Relaxed structures: RuPt

In RuPt, one Pt atom in 16 was replaced by Al, Ni or Zn. All runs used one cell of 32 atoms, in which the atoms and the lattice relaxed.

RuPt (P4/nmm), relaxed in vdW-DF3-opt2 (Quantum ESPRESSO):
{"group": "P4/nmm", "origin": 2, "cell": {"a": 2.715, "c": 7.822}, "sites": [["Pt", "2c", 0.25, 0.25, 0.3655], ["Ru", "2c", 0.25, 0.25, 0.888]]}

RuPt (P4/nmm), relaxed in r2SCAN+rVV10 (our DFT code):
{"group": "P4/nmm", "origin": 2, "cell": {"a": 2.704, "c": 7.796}, "sites": [["Pt", "2c", 0.25, 0.25, 0.3657], ["Ru", "2c", 0.25, 0.25, 0.8881]]}

RuPt (P4/nmm), relaxed in HSE06 (our DFT code):
{"group": "P4/nmm", "origin": 2, "cell": {"a": 2.693, "c": 7.808}, "sites": [["Pt", "2c", 0.25, 0.25, 0.365], ["Ru", "2c", 0.25, 0.25, 0.8893]]}

Al substituting for Pt in RuPt (P4/nmm), 1 in 16, relaxed in r2SCAN (our DFT code):
{"group": "I4mm", "cell": {"a": 7.667, "c": 15.63}, "sites": [["Al", "2a", 0, 0, 0.1842], ["Pt", "2a", 0, 0, 0.692], ["Pt", "4b", 0, 0.5, 0.1925], ["Pt", "8c", 0.2446, 0.2446, 0.1927], ["Pt", "8d", 0, 0.2492, 0.0586], ["Pt", "8d", 0, 0.2506, 0.5582], ["Ru", "2a", 0, 0, 0.431], ["Ru", "2a", 0, 0, 0.9308], ["Ru", "4b", 0, 0.5, 0.4303], ["Ru", "8c", 0.2495, 0.2495, 0.9309], ["Ru", "8d", 0, 0.2506, 0.8188], ["Ru", "8d", 0, 0.2513, 0.3198]]}

Al substituting for Pt in RuPt (P4/nmm), 1 in 16, relaxed in PBEsol (our DFT code):
{"group": "I4mm", "cell": {"a": 7.634, "c": 15.524}, "sites": [["Al", "2a", 0, 0, 0.1851], ["Pt", "2a", 0, 0, 0.6918], ["Pt", "4b", 0, 0.5, 0.1922], ["Pt", "8c", 0.2454, 0.2454, 0.1925], ["Pt", "8d", 0, 0.2493, 0.0587], ["Pt", "8d", 0, 0.2506, 0.5583], ["Ru", "2a", 0, 0, 0.4314], ["Ru", "2a", 0, 0, 0.9314], ["Ru", "4b", 0, 0.5, 0.4307], ["Ru", "8c", 0.2496, 0.2496, 0.9314], ["Ru", "8d", 0, 0.2505, 0.8184], ["Ru", "8d", 0, 0.2514, 0.3193]]}

Al substituting for Pt in RuPt (P4/nmm), 1 in 16, relaxed in vdW-DF3-opt2 (Quantum ESPRESSO):
{"group": "I4mm", "cell": {"a": 7.675, "c": 15.622}, "sites": [["Al", "2a", 0, 0, 0.1848], ["Pt", "2a", 0, 0, 0.6919], ["Pt", "4b", 0, 0.5, 0.1924], ["Pt", "8c", 0.2448, 0.2448, 0.1926], ["Pt", "8d", 0, 0.2493, 0.0586], ["Pt", "8d", 0, 0.2506, 0.5582], ["Ru", "2a", 0, 0, 0.4314], ["Ru", "2a", 0, 0, 0.9311], ["Ru", "4b", 0, 0.5, 0.4305], ["Ru", "8c", 0.2496, 0.2496, 0.9312], ["Ru", "8d", 0, 0.2504, 0.8186], ["Ru", "8d", 0, 0.2512, 0.3196]]}

Al substituting for Pt in RuPt (P4/nmm), 1 in 16, relaxed in r2SCAN+rVV10 (our DFT code):
{"group": "I4mm", "cell": {"a": 7.644, "c": 15.57}, "sites": [["Al", "2a", 0, 0, 0.1844], ["Pt", "2a", 0, 0, 0.6918], ["Pt", "4b", 0, 0.5, 0.1923], ["Pt", "8c", 0.2449, 0.2449, 0.1926], ["Pt", "8d", 0, 0.2492, 0.0587], ["Pt", "8d", 0, 0.2506, 0.5583], ["Ru", "2a", 0, 0, 0.4313], ["Ru", "2a", 0, 0, 0.9311], ["Ru", "4b", 0, 0.5, 0.4305], ["Ru", "8c", 0.2496, 0.2496, 0.9312], ["Ru", "8d", 0, 0.2505, 0.8186], ["Ru", "8d", 0, 0.2512, 0.3196]]}

Al substituting for Pt in RuPt (P4/nmm), 1 in 16, relaxed in HSE06 (our DFT code):
{"group": "I4mm", "cell": {"a": 7.614, "c": 15.596}, "sites": [["Al", "2a", 0, 0, 0.184], ["Pt", "2a", 0, 0, 0.6923], ["Pt", "4b", 0, 0.5, 0.1926], ["Pt", "8c", 0.2446, 0.2446, 0.193], ["Pt", "8d", 0, 0.2492, 0.0584], ["Pt", "8d", 0, 0.2507, 0.5581], ["Ru", "2a", 0, 0, 0.4304], ["Ru", "2a", 0, 0, 0.9304], ["Ru", "4b", 0, 0.5, 0.43], ["Ru", "8c", 0.2496, 0.2496, 0.9304], ["Ru", "8d", 0, 0.2515, 0.8193], ["Ru", "8d", 0, 0.2517, 0.3202]]}

Ni substituting for Pt in RuPt (P4/nmm), 1 in 16, relaxed in r2SCAN (our DFT code):
{"group": "I4mm", "cell": {"a": 7.648, "c": 15.607}, "sites": [["Ni", "2a", 0, 0, 0.1929], ["Pt", "2a", 0, 0, 0.6916], ["Pt", "4b", 0, 0.5, 0.1923], ["Pt", "8c", 0.2451, 0.2451, 0.1922], ["Pt", "8d", 0, 0.2481, 0.0589], ["Pt", "8d", 0, 0.2508, 0.5579], ["Ru", "2a", 0, 0, 0.4312], ["Ru", "2a", 0, 0, 0.9311], ["Ru", "4b", 0, 0.5, 0.4303], ["Ru", "8c", 0.2496, 0.2496, 0.9308], ["Ru", "8d", 0, 0.2484, 0.3185], ["Ru", "8d", 0, 0.25, 0.8187]]}

Ni substituting for Pt in RuPt (P4/nmm), 1 in 16, relaxed in PBEsol (our DFT code):
{"group": "I4mm", "cell": {"a": 7.614, "c": 15.505}, "sites": [["Ni", "2a", 0, 0, 0.1927], ["Pt", "2a", 0, 0, 0.6914], ["Pt", "4b", 0, 0.5, 0.1921], ["Pt", "8c", 0.2456, 0.2456, 0.192], ["Pt", "8d", 0, 0.2481, 0.059], ["Pt", "8d", 0, 0.2508, 0.5581], ["Ru", "2a", 0, 0, 0.4316], ["Ru", "2a", 0, 0, 0.9316], ["Ru", "4b", 0, 0.5, 0.4308], ["Ru", "8c", 0.2497, 0.2497, 0.9313], ["Ru", "8d", 0, 0.2483, 0.318], ["Ru", "8d", 0, 0.25, 0.8182]]}

Ni substituting for Pt in RuPt (P4/nmm), 1 in 16, relaxed in vdW-DF3-opt2 (Quantum ESPRESSO):
{"group": "I4mm", "cell": {"a": 7.655, "c": 15.601}, "sites": [["Ni", "2a", 0, 0, 0.193], ["Pt", "2a", 0, 0, 0.6915], ["Pt", "4b", 0, 0.5, 0.1923], ["Pt", "8c", 0.2453, 0.2453, 0.1921], ["Pt", "8d", 0, 0.2481, 0.0589], ["Pt", "8d", 0, 0.2508, 0.558], ["Ru", "2a", 0, 0, 0.4315], ["Ru", "2a", 0, 0, 0.9313], ["Ru", "4b", 0, 0.5, 0.4306], ["Ru", "8c", 0.2497, 0.2497, 0.9311], ["Ru", "8d", 0, 0.2482, 0.3182], ["Ru", "8d", 0, 0.25, 0.8184]]}

Ni substituting for Pt in RuPt (P4/nmm), 1 in 16, relaxed in r2SCAN+rVV10 (our DFT code):
{"group": "I4mm", "cell": {"a": 7.624, "c": 15.549}, "sites": [["Ni", "2a", 0, 0, 0.1927], ["Pt", "2a", 0, 0, 0.6914], ["Pt", "4b", 0, 0.5, 0.1922], ["Pt", "8c", 0.2452, 0.2452, 0.1921], ["Pt", "8d", 0, 0.2481, 0.059], ["Pt", "8d", 0, 0.2508, 0.5581], ["Ru", "2a", 0, 0, 0.4314], ["Ru", "2a", 0, 0, 0.9313], ["Ru", "4b", 0, 0.5, 0.4305], ["Ru", "8c", 0.2496, 0.2496, 0.9311], ["Ru", "8d", 0, 0.2483, 0.3183], ["Ru", "8d", 0, 0.25, 0.8184]]}

Ni substituting for Pt in RuPt (P4/nmm), 1 in 16, relaxed in HSE06 (our DFT code):
{"group": "I4mm", "cell": {"a": 7.594, "c": 15.581}, "sites": [["Ni", "2a", 0, 0, 0.1925], ["Pt", "2a", 0, 0, 0.6918], ["Pt", "4b", 0, 0.5, 0.1924], ["Pt", "8c", 0.2444, 0.2444, 0.1924], ["Pt", "8d", 0, 0.2484, 0.0584], ["Pt", "8d", 0, 0.2507, 0.5579], ["Ru", "2a", 0, 0, 0.4305], ["Ru", "2a", 0, 0, 0.9306], ["Ru", "4b", 0, 0.5, 0.4301], ["Ru", "8c", 0.2496, 0.2496, 0.9304], ["Ru", "8d", 0, 0.2496, 0.3193], ["Ru", "8d", 0, 0.2505, 0.8191]]}

Zn substituting for Pt in RuPt (P4/nmm), 1 in 16, relaxed in r2SCAN (our DFT code):
{"group": "I4mm", "cell": {"a": 7.669, "c": 15.616}, "sites": [["Pt", "2a", 0, 0, 0.6922], ["Pt", "4b", 0, 0.5, 0.1922], ["Pt", "8c", 0.2472, 0.2472, 0.1925], ["Pt", "8d", 0, 0.2493, 0.0585], ["Pt", "8d", 0, 0.2504, 0.5579], ["Ru", "2a", 0, 0, 0.4304], ["Ru", "2a", 0, 0, 0.9312], ["Ru", "4b", 0, 0.5, 0.4305], ["Ru", "8c", 0.2497, 0.2497, 0.9308], ["Ru", "8d", 0, 0.251, 0.819], ["Ru", "8d", 0, 0.2521, 0.3195], ["Zn", "2a", 0, 0, 0.1879]]}

Zn substituting for Pt in RuPt (P4/nmm), 1 in 16, relaxed in PBEsol (our DFT code):
{"group": "I4mm", "cell": {"a": 7.634, "c": 15.512}, "sites": [["Pt", "2a", 0, 0, 0.692], ["Pt", "4b", 0, 0.5, 0.192], ["Pt", "8c", 0.2474, 0.2474, 0.1923], ["Pt", "8d", 0, 0.2494, 0.0586], ["Pt", "8d", 0, 0.2504, 0.5581], ["Ru", "2a", 0, 0, 0.431], ["Ru", "2a", 0, 0, 0.9317], ["Ru", "4b", 0, 0.5, 0.4309], ["Ru", "8c", 0.2498, 0.2498, 0.9313], ["Ru", "8d", 0, 0.2507, 0.8185], ["Ru", "8d", 0, 0.252, 0.319], ["Zn", "2a", 0, 0, 0.1883]]}

Zn substituting for Pt in RuPt (P4/nmm), 1 in 16, relaxed in vdW-DF3-opt2 (Quantum ESPRESSO):
{"group": "I4mm", "cell": {"a": 7.677, "c": 15.608}, "sites": [["Pt", "2a", 0, 0, 0.6921], ["Pt", "4b", 0, 0.5, 0.1922], ["Pt", "8c", 0.2471, 0.2471, 0.1924], ["Pt", "8d", 0, 0.2494, 0.0584], ["Pt", "8d", 0, 0.2504, 0.558], ["Ru", "2a", 0, 0, 0.4308], ["Ru", "2a", 0, 0, 0.9314], ["Ru", "4b", 0, 0.5, 0.4307], ["Ru", "8c", 0.2497, 0.2497, 0.9311], ["Ru", "8d", 0, 0.2507, 0.8187], ["Ru", "8d", 0, 0.2519, 0.3192], ["Zn", "2a", 0, 0, 0.1884]]}

Zn substituting for Pt in RuPt (P4/nmm), 1 in 16, relaxed in r2SCAN+rVV10 (our DFT code):
{"group": "I4mm", "cell": {"a": 7.645, "c": 15.557}, "sites": [["Pt", "2a", 0, 0, 0.6921], ["Pt", "4b", 0, 0.5, 0.1921], ["Pt", "8c", 0.2472, 0.2472, 0.1923], ["Pt", "8d", 0, 0.2493, 0.0586], ["Pt", "8d", 0, 0.2505, 0.5581], ["Ru", "2a", 0, 0, 0.4307], ["Ru", "2a", 0, 0, 0.9315], ["Ru", "4b", 0, 0.5, 0.4306], ["Ru", "8c", 0.2497, 0.2497, 0.9311], ["Ru", "8d", 0, 0.2508, 0.8187], ["Ru", "8d", 0, 0.2519, 0.3192], ["Zn", "2a", 0, 0, 0.188]]}

Zn substituting for Pt in RuPt (P4/nmm), 1 in 16, relaxed in HSE06 (our DFT code):
{"group": "I4mm", "cell": {"a": 7.617, "c": 15.593}, "sites": [["Pt", "2a", 0, 0, 0.6924], ["Pt", "4b", 0, 0.5, 0.1924], ["Pt", "8c", 0.2482, 0.2482, 0.1928], ["Pt", "8d", 0, 0.2493, 0.0582], ["Pt", "8d", 0, 0.2506, 0.5577], ["Ru", "2a", 0, 0, 0.4297], ["Ru", "2a", 0, 0, 0.9306], ["Ru", "4b", 0, 0.5, 0.4302], ["Ru", "8c", 0.25, 0.25, 0.9303], ["Ru", "8d", 0, 0.2524, 0.8196], ["Ru", "8d", 0, 0.2528, 0.3199], ["Zn", "2a", 0, 0, 0.1878]]}
